Crystal record: LaCuZn2Al (Imm2)

LaCuZn2Al was built from LaPdZn2Al (Imm2) by replacing Pd by Cu.

Our DFT code relaxed the cell in r2SCAN, with our DFT code's soft PAW datasets, plane waves to 500 eV, Gaussian smearing of 0.1 eV. A copy was also relaxed with PBEsol (our DFT code).

Computing times, on virtual CPUs of a shared AMD EPYC server
Method | k-points | One run
r2SCAN (our DFT code) | 10×10×10 | 85 s on 1 CPU
PBEsol (our DFT code) | 10×10×10 | 52 s on 1 CPU
r2SCAN+D3(BJ) (our DFT code) | 10×10×10 | 37 s on 1 CPU
OFR2 (VASP) | 10×10×10 | not given
HSE06 (our DFT code) | 8×8×8 | 66 s on 6 CPUs
HSE12s (our DFT code) | 8×8×8 | 58 s on 6 CPUs
One run is the wall time to compute the 5-atom cell from scratch, at fixed geometry with those k-points, plus any analysis of its bands, orbitals and charges, which differs between methods.

The plasma energy is the unscreened one, from the bands' slopes on the Fermi surface, which was sampled on a fine grid of its own, and not on the k-mesh. It is not the plasmon's energy, which is shifted by transitions between bands. Among metals that have been measured, Drude fits to optical data mostly come within 10% of such values for simple and noble metals. They are up to about 40% lower for transition metals and their compounds, and lower still for strongly correlated ones. The mean over directions is a root mean square. The product ρλ of resistivity and mean free path follows from the Fermi surface alone, which was sampled on a fine grid of its own, and not on the k-mesh. It assumes one mean free path λ for all electrons, and gives neither ρ nor λ by itself. The smaller it is, the less resistivity a thin film's or wire's surfaces add. As a guide to real films it is rough: among metals that have been measured, fits to resistivity against thickness match it for some, and are larger for most, at times tenfold. The mean over directions is a harmonic one.

Property | Method and value
Formation energy (eV/atom) | r2SCAN gives −0.371, PBEsol gives −0.328
Volume per atom (Å³) | r2SCAN gives 19.06, PBEsol gives 18.55
Drude plasma energy (mean over directions), in eV | r2SCAN gives 4.78, PBEsol gives 4.65
Resistivity times mean free path, ρλ (mean over directions), in 10⁻¹⁶ Ω m² | r2SCAN gives 12.3, PBEsol gives 11.8

It has no band gap in r2SCAN, and the states at the Fermi level are mainly La d and Al p. It has none in HSE06 or HSE12s either.

At 0 K, the machine-learned potential PET-OMat-S finds no imaginary vibration in a supercell of 40 atoms.

data_LaCuZn2Al
_symmetry_space_group_name_H-M 'Imm2'
_symmetry_Int_Tables_number 44
_cell_length_a 4.225
_cell_length_b 4.254
_cell_length_c 10.601
_cell_angle_alpha 90
_cell_angle_beta 90
_cell_angle_gamma 90
loop_
_atom_site_label
_atom_site_fract_x
_atom_site_fract_y
_atom_site_fract_z
Al1 0 0.5 0.2465
Zn1 0 0 0.3875
Zn2 0.5 0 0.2477
Cu1 0 0 0.6219
La1 0 0 0.0006